Relaxed structures: NbMoN2

Biaxial strain was applied to NbMoN2 in the (0001) plane. Positive strain is tensile. The atoms and the rest of the lattice relaxed, so that the only stress is the imposed one.

NbMoN2 (P-6m2), -2% biaxial strain in the (0001) plane, relaxed in PBEsol (VASP):
{"group": "P-6m2", "cell": {"a": 2.873, "c": 5.527}, "sites": [["Mo", "1d", "1/3", "2/3", 0.5], ["N", "2g", 0, 0, 0.2555], ["Nb", "1e", "2/3", "1/3", 0]]}

NbMoN2 (P-6m2), -1% biaxial strain in the (0001) plane, relaxed in PBEsol (VASP):
{"group": "P-6m2", "cell": {"a": 2.903, "c": 5.486}, "sites": [["Mo", "1d", "1/3", "2/3", 0.5], ["N", "2g", 0, 0, 0.255], ["Nb", "1e", "2/3", "1/3", 0]]}

NbMoN2 (P-6m2), +1% biaxial strain in the (0001) plane, relaxed in PBEsol (VASP):
{"group": "P-6m2", "cell": {"a": 2.961, "c": 5.412}, "sites": [["Mo", "1d", "1/3", "2/3", 0.5], ["N", "2g", 0, 0, 0.2542], ["Nb", "1e", "2/3", "1/3", 0]]}

NbMoN2 (P-6m2), +2% biaxial strain in the (0001) plane, relaxed in PBEsol (VASP):
{"group": "P-6m2", "cell": {"a": 2.991, "c": 5.378}, "sites": [["Mo", "1d", "1/3", "2/3", 0.5], ["N", "2g", 0, 0, 0.2538], ["Nb", "1e", "2/3", "1/3", 0]]}

NbMoN2 (P-6m2), +2% biaxial strain in the (0001) plane, other dimensions held, relaxed in PBEsol (VASP):
{"group": "P-6m2", "cell": {"a": 2.991, "c": 5.447}, "sites": [["Mo", "1d", "1/3", "2/3", 0.5], ["N", "2g", 0, 0, 0.2541], ["Nb", "1e", "2/3", "1/3", 0]]}
